Relaxed structures: Pb8Se3Te5

In Pb8Se3Te5, one Pb atom in 16 (site 1 of 4) was replaced by Al or Au. All runs used one cell of 32 atoms, in which the atoms and the lattice relaxed.

Pb8Se3Te5 (P-4m2), relaxed in r2SCAN:
{"group": "P-4m2", "cell": {"a": 6.418, "c": 12.797}, "sites": [["Pb", "2e", 0, 0, 0.241], ["Pb", "2f", 0.5, 0.5, 0.2505], ["Pb", "2g", 0, 0.5, 0.0066], ["Pb", "2g", 0, 0.5, 0.4862], ["Se", "1a", 0, 0, 0], ["Se", "2g", 0, 0.5, 0.2481], ["Te", "1b", 0.5, 0.5, 0], ["Te", "1c", 0.5, 0.5, 0.5], ["Te", "1d", 0, 0, 0.5], ["Te", "2g", 0, 0.5, 0.7503]]}

Pb8Se3Te5 (P-4m2), relaxed in PBEsol:
{"group": "P-4m2", "cell": {"a": 6.331, "c": 12.628}, "sites": [["Pb", "2e", 0, 0, 0.2414], ["Pb", "2f", 0.5, 0.5, 0.2504], ["Pb", "2g", 0, 0.5, 0.0066], ["Pb", "2g", 0, 0.5, 0.4875], ["Se", "1a", 0, 0, 0], ["Se", "2g", 0, 0.5, 0.2478], ["Te", "1b", 0.5, 0.5, 0], ["Te", "1c", 0.5, 0.5, 0.5], ["Te", "1d", 0, 0, 0.5], ["Te", "2g", 0, 0.5, 0.7492]]}

Pb8Se3Te5 (P-4m2), relaxed in HSE06:
{"group": "P-4m2", "cell": {"a": 6.405, "c": 12.769}, "sites": [["Pb", "2e", 0, 0, 0.2412], ["Pb", "2f", 0.5, 0.5, 0.2505], ["Pb", "2g", 0, 0.5, 0.0065], ["Pb", "2g", 0, 0.5, 0.4864], ["Se", "1a", 0, 0, 0], ["Se", "2g", 0, 0.5, 0.2481], ["Te", "1b", 0.5, 0.5, 0], ["Te", "1c", 0.5, 0.5, 0.5], ["Te", "1d", 0, 0, 0.5], ["Te", "2g", 0, 0.5, 0.7501]]}

Al substituting for Pb (site 1 of 4) in Pb8Se3Te5 (P-4m2), 1 in 16, relaxed in r2SCAN:
32
Lattice="-6.3659 6.3926 0 -6.3659 -6.3926 0 6.3659 0 12.7507" pbc="T T T"
Pb -9.549 0 0.107
Pb -3.183 0 0.107
Te -6.366 -3.196 2.748
Se -9.549 0 3.144
Pb -6.366 -0.028 3.101
Se -3.183 0 3.144
Pb 0 0.028 3.101
Pb -3.212 -3.196 3.181
Te -6.366 3.196 3.189
Pb -3.154 3.196 3.181
Pb -9.549 0 6.226
Pb -3.183 0 6.226
Te -3.187 -3.196 6.361
Pb 0 -3.196 6.425
Te -6.366 -0.006 6.352
Te 0 0.006 6.352
Te -3.178 3.196 6.361
Pb 0 3.196 6.621
Te -3.183 0 9.54
Te 3.183 0 9.54
Pb -3.161 -3.196 9.584
Pb -3.205 3.196 9.584
Se 0 3.196 9.616
Pb -6.366 0.045 9.762
Pb 0 -0.045 9.762
Se 0 -3.196 10.033
Al 0 -3.196 12.596
Pb 0 3.196 12.639
Se 0 -6.176 12.733
Te -2.988 -3.196 12.731
Te 2.988 -3.196 12.731
Se 0 -0.217 12.733

Al substituting for Pb (site 1 of 4) in Pb8Se3Te5 (P-4m2), 1 in 16, relaxed in PBEsol:
32
Lattice="-6.2816 6.3061 0 -6.2816 -6.3061 0 6.2816 0 12.5595" pbc="T T T"
Pb -9.422 0 0.084
Pb -3.141 0 0.084
Te -6.282 -3.153 2.757
Pb -6.282 -0.023 3.042
Pb 0 0.023 3.042
Pb -3.158 -3.153 3.139
Se -9.422 0 3.103
Se -3.141 0 3.103
Pb -3.123 3.153 3.139
Te -6.282 3.153 3.157
Pb -9.422 0 6.121
Pb -3.141 0 6.121
Te -3.142 -3.153 6.277
Te -6.282 -0.002 6.28
Te 0 0.002 6.28
Te -3.139 3.153 6.277
Pb 0 -3.153 6.4
Pb 0 3.153 6.451
Pb -3.135 -3.153 9.436
Te -3.141 0 9.396
Te 3.141 0 9.396
Pb -3.146 3.153 9.436
Se 0 3.153 9.466
Pb -6.282 0.034 9.579
Pb 0 -0.034 9.579
Se 0 -3.153 9.841
Al 0 -3.153 12.42
Pb 0 3.153 12.458
Se 0 -5.971 12.553
Te -2.955 -3.153 12.55
Te 2.955 -3.153 12.55
Se 0 -0.336 12.553

Al substituting for Pb (site 1 of 4) in Pb8Se3Te5 (P-4m2), 1 in 16, relaxed in HSE06:
32
Lattice="-6.3493 6.3841 0 -6.3493 -6.3841 0 6.3493 0 12.7099" pbc="T T T"
Pb -9.524 0 0.098
Pb -3.175 0 0.098
Te -6.349 -3.192 2.789
Se -9.524 0 3.141
Pb -6.349 -0.023 3.077
Se -3.175 0 3.141
Pb 0 0.023 3.077
Pb -3.201 -3.192 3.176
Te -6.349 3.192 3.191
Pb -3.148 3.192 3.176
Pb -9.524 0 6.207
Pb -3.175 0 6.207
Te -3.176 -3.192 6.345
Te -6.349 -0.002 6.34
Te 0 0.002 6.34
Te -3.173 3.192 6.345
Pb 0 -3.192 6.431
Pb 0 3.192 6.534
Te -3.175 0 9.513
Te 3.175 0 9.513
Pb -3.159 -3.192 9.554
Pb -3.19 3.192 9.554
Se 0 3.192 9.569
Pb -6.349 0.034 9.723
Pb 0 -0.034 9.723
Se 0 -3.192 9.976
Al 0 -3.192 12.554
Pb 0 3.192 12.598
Se 0 -6.227 12.7
Te -2.961 -3.192 12.696
Te 2.961 -3.192 12.696
Se 0 -0.157 12.7

Au substituting for Pb (site 1 of 4) in Pb8Se3Te5 (P-4m2), 1 in 16, relaxed in r2SCAN:
32
Lattice="-6.3175 6.43 0 -6.3175 -6.43 0 6.3175 0 12.8012" pbc="T T T"
Pb -9.476 0 0.1
Pb -3.159 0 0.1
Au -6.317 -3.215 0.381
Se -9.476 0 3.116
Pb -6.317 -0.004 3.079
Se -3.159 0 3.116
Pb 0 0.004 3.079
Te -6.317 3.215 3.086
Te -6.317 -3.215 3.202
Pb -3.153 -3.215 3.179
Pb -3.165 3.215 3.179
Pb -9.476 0 6.247
Pb -3.159 0 6.247
Te -6.317 0 6.316
Te 0 0 6.316
Te -3.159 -3.215 6.351
Te -3.158 3.215 6.351
Pb 0 3.215 6.634
Pb 0 -3.215 6.678
Te -3.159 0 9.53
Te 3.159 0 9.53
Pb -3.116 -3.215 9.618
Se 0 -3.215 9.565
Pb -3.202 3.215 9.618
Se 0 3.215 9.593
Pb -6.317 0.039 9.838
Pb 0 -0.039 9.838
Se 0 0.172 12.745
Pb 0 3.215 12.711
Se 0 6.258 12.745
Te -2.731 -3.215 12.767
Te 2.731 -3.215 12.767

Au substituting for Pb (site 1 of 4) in Pb8Se3Te5 (P-4m2), 1 in 16, relaxed in PBEsol:
32
Lattice="-6.2387 6.3337 0 -6.2387 -6.3337 0 6.2387 0 12.5826" pbc="T T T"
Pb -9.358 0 0.06
Pb -3.119 0 0.06
Au -6.239 -3.167 0.243
Pb -6.239 0.001 3.006
Pb 0 -0.001 3.006
Te -6.239 -3.167 3.089
Pb -3.11 -3.167 3.118
Se -9.358 0 3.079
Se -3.119 0 3.079
Te -6.239 3.167 3.115
Pb -3.129 3.167 3.118
Pb -9.358 0 6.11
Pb -3.119 0 6.11
Te -3.116 -3.167 6.257
Te -6.239 0.004 6.259
Te 0 -0.004 6.259
Te -3.123 3.167 6.257
Pb 0 3.167 6.453
Pb 0 -3.167 6.618
Pb -3.117 -3.167 9.443
Te -3.119 0 9.381
Te 3.119 0 9.381
Pb -3.122 3.167 9.443
Se 0 3.167 9.442
Se 0 -3.167 9.542
Pb -6.239 0.039 9.624
Pb 0 -0.039 9.624
Pb 0 3.167 12.508
Te -2.723 -3.167 12.554
Te 2.723 -3.167 12.554
Se 0 0.127 12.557
Se 0 6.207 12.557

Au substituting for Pb (site 1 of 4) in Pb8Se3Te5 (P-4m2), 1 in 16, relaxed in HSE06:
32
Lattice="-6.3092 6.4197 0 -6.3092 -6.4197 0 6.3092 0 12.7542" pbc="T T T"
Pb -9.464 0 0.091
Pb -3.155 0 0.091
Au -6.309 -3.21 0.387
Se -9.464 0 3.114
Pb -6.309 -0.003 3.062
Se -3.155 0 3.114
Pb 0 0.003 3.062
Te -6.309 3.21 3.081
Te -6.309 -3.21 3.224
Pb -3.153 -3.21 3.163
Pb -3.156 3.21 3.163
Pb -9.464 0 6.227
Pb -3.155 0 6.227
Te -3.155 -3.21 6.337
Te -6.309 -0.001 6.31
Te 0 0.001 6.31
Te -3.154 3.21 6.337
Pb 0 -3.21 6.638
Pb 0 3.21 6.588
Se 0 -3.21 9.501
Te -3.155 0 9.498
Te 3.155 0 9.498
Se 0 3.21 9.545
Pb -3.103 -3.21 9.58
Pb -3.206 3.21 9.58
Pb -6.309 0.026 9.781
Pb 0 -0.026 9.781
Te -2.726 -3.21 12.725
Te 2.726 -3.21 12.725
Se 0 0.184 12.703
Pb 0 3.21 12.675
Se 0 6.235 12.703
